Relaxed structures: MnNiZn4Cd2

In MnNiZn4Cd2, every Mn atom was replaced by Ti, Fe or Re. Each began in the structure of MnNiZn4Cd2, and the atoms and the lattice relaxed within its symmetry.

MnNiZn4Cd2 (P4/mmm), spin-polarized, relaxed in PBEsol (VASP):
{"group": "P4/mmm", "cell": {"a": 5.502, "c": 3.857}, "sites": [["Cd", "2f", 0, 0.5, 0], ["Mn", "1a", 0, 0, 0], ["Ni", "1c", 0.5, 0.5, 0], ["Zn", "4k", 0.2553, 0.2553, 0.5]]}

TiNiZn4Cd2 (P4/mmm), held on the lattice of MnNiZn4Cd2, relaxed in PBEsol (VASP):
{"group": "P4/mmm", "cell": {"a": 5.502, "c": 3.855}, "sites": [["Cd", "2f", 0, 0.5, 0], ["Ni", "1c", 0.5, 0.5, 0], ["Ti", "1a", 0, 0, 0], ["Zn", "4k", 0.2594, 0.2594, 0.5]]}
